Relaxed structures: MgCu4Sn

In MgCu4Sn, one Mg atom in 4 was replaced by Li or Ti. All runs used one cell of 24 atoms, in which the atoms and the lattice relaxed.

MgCu4Sn (F-43m), relaxed in PBE (VASP):
{"group": "F-43m", "cell": {"a": 7.089}, "sites": [["Cu", "16e", 0.1245, 0.1245, 0.6245], ["Mg", "4c", 0.25, 0.25, 0.25], ["Sn", "4a", 0, 0, 0]]}

Li substituting for Mg in MgCu4Sn (F-43m), 1 in 4, relaxed in PBE (VASP):
{"group": "P-43m", "cell": {"a": 7.073}, "sites": [["Cu", "4e", 0.3748, 0.3748, 0.3748], ["Cu", "12i", 0.126, 0.126, 0.375], ["Li", "1a", 0, 0, 0], ["Mg", "3c", 0, 0.5, 0.5], ["Sn", "4e", 0.2444, 0.2444, 0.7556]]}

Ti substituting for Mg in MgCu4Sn (F-43m), 1 in 4, spin-polarized, relaxed in PBE (VASP):
{"group": "P-43m", "cell": {"a": 7.072}, "sites": [["Cu", "4e", 0.374, 0.374, 0.374], ["Cu", "12i", 0.1244, 0.1244, 0.3725], ["Mg", "3c", 0, 0.5, 0.5], ["Sn", "4e", 0.2487, 0.2487, 0.7513], ["Ti", "1a", 0, 0, 0]]}
